Relaxed structures: Bi8Se3S

A uniaxial stress strained Bi8Se3S along [0001]. Positive strain is tensile. The atoms and the rest of the lattice relaxed, so that the only stress is the imposed one.

Bi8Se3S (P3m1), +0.8% uniaxial strain along [0001], relaxed in PBE (VASP):
{"group": "P3m1", "cell": {"a": 4.219, "c": 24.542}, "sites": [["Bi", "1a", 0, 0, 0.4583], ["Bi", "1a", 0, 0, 0.706], ["Bi", "1a", 0, 0, 0.9484], ["Bi", "1b", "1/3", "2/3", 0.1361], ["Bi", "1b", "1/3", "2/3", 0.8704], ["Bi", "1c", "2/3", "1/3", 0.0582], ["Bi", "1c", "2/3", "1/3", 0.2891], ["Bi", "1c", "2/3", "1/3", 0.5368], ["S", "1a", 0, 0, 0.224], ["Se", "1b", "1/3", "2/3", 0.3577], ["Se", "1b", "1/3", "2/3", 0.6372], ["Se", "1c", "2/3", "1/3", 0.7777]]}

Bi8Se3S (P3m1), +1.6% uniaxial strain along [0001], relaxed in PBE (VASP):
{"group": "P3m1", "cell": {"a": 4.21, "c": 24.736}, "sites": [["Bi", "1a", 0, 0, 0.4586], ["Bi", "1a", 0, 0, 0.7059], ["Bi", "1a", 0, 0, 0.9477], ["Bi", "1b", "1/3", "2/3", 0.1366], ["Bi", "1b", "1/3", "2/3", 0.87], ["Bi", "1c", "2/3", "1/3", 0.0589], ["Bi", "1c", "2/3", "1/3", 0.2892], ["Bi", "1c", "2/3", "1/3", 0.5367], ["S", "1a", 0, 0, 0.2243], ["Se", "1b", "1/3", "2/3", 0.3575], ["Se", "1b", "1/3", "2/3", 0.6374], ["Se", "1c", "2/3", "1/3", 0.7774]]}

Bi8Se3S (P3m1), +2.4% uniaxial strain along [0001], relaxed in PBE (VASP):
{"group": "P3m1", "cell": {"a": 4.2, "c": 24.931}, "sites": [["Bi", "1a", 0, 0, 0.4589], ["Bi", "1a", 0, 0, 0.7054], ["Bi", "1a", 0, 0, 0.9464], ["Bi", "1b", "1/3", "2/3", 0.1375], ["Bi", "1b", "1/3", "2/3", 0.8689], ["Bi", "1c", "2/3", "1/3", 0.06], ["Bi", "1c", "2/3", "1/3", 0.2897], ["Bi", "1c", "2/3", "1/3", 0.5368], ["S", "1a", 0, 0, 0.225], ["Se", "1b", "1/3", "2/3", 0.3577], ["Se", "1b", "1/3", "2/3", 0.6372], ["Se", "1c", "2/3", "1/3", 0.7766]]}

Bi8Se3S (P3m1), +2.4% uniaxial strain along [0001], other dimensions held, relaxed in PBE (VASP):
{"group": "P3m1", "cell": {"a": 4.229, "c": 24.931}, "sites": [["Bi", "1a", 0, 0, 0.4591], ["Bi", "1a", 0, 0, 0.7056], ["Bi", "1a", 0, 0, 0.946], ["Bi", "1b", "1/3", "2/3", 0.1373], ["Bi", "1b", "1/3", "2/3", 0.8691], ["Bi", "1c", "2/3", "1/3", 0.0604], ["Bi", "1c", "2/3", "1/3", 0.2895], ["Bi", "1c", "2/3", "1/3", 0.5363], ["S", "1a", 0, 0, 0.2252], ["Se", "1b", "1/3", "2/3", 0.3572], ["Se", "1b", "1/3", "2/3", 0.6379], ["Se", "1c", "2/3", "1/3", 0.7765]]}
